Relaxed structures: PdPb2

In PdPb2, one Pd atom in 8 was replaced by Pt or Au. All runs used one cell of 24 atoms, in which the atoms and the lattice relaxed.

Pt substituting for Pd in PdPb2 (I4/mcm), 1 in 8, relaxed in PBE (VASP):
{"group": "I422", "cell": {"a": 9.939, "c": 11.862}, "sites": [["Pb", "16k", 0.0866, 0.2504, 0.625], ["Pb", "16k", 0.0876, 0.2491, 0.1246], ["Pd", "2b", 0, 0, 0.5], ["Pd", "4c", 0, 0.5, 0], ["Pd", "4d", 0, 0.5, 0.25], ["Pd", "4e", 0, 0, 0.2506], ["Pt", "2a", 0, 0, 0]]}

Au substituting for Pd in PdPb2 (I4/mcm), 1 in 8, relaxed in PBE (VASP):
{"group": "I422", "cell": {"a": 10.006, "c": 11.858}, "sites": [["Au", "2a", 0, 0, 0], ["Pb", "16k", 0.0867, 0.2481, 0.6256], ["Pb", "16k", 0.0885, 0.2565, 0.1266], ["Pd", "2b", 0, 0, 0.5], ["Pd", "4c", 0, 0.5, 0], ["Pd", "4d", 0, 0.5, 0.25], ["Pd", "4e", 0, 0, 0.2464]]}
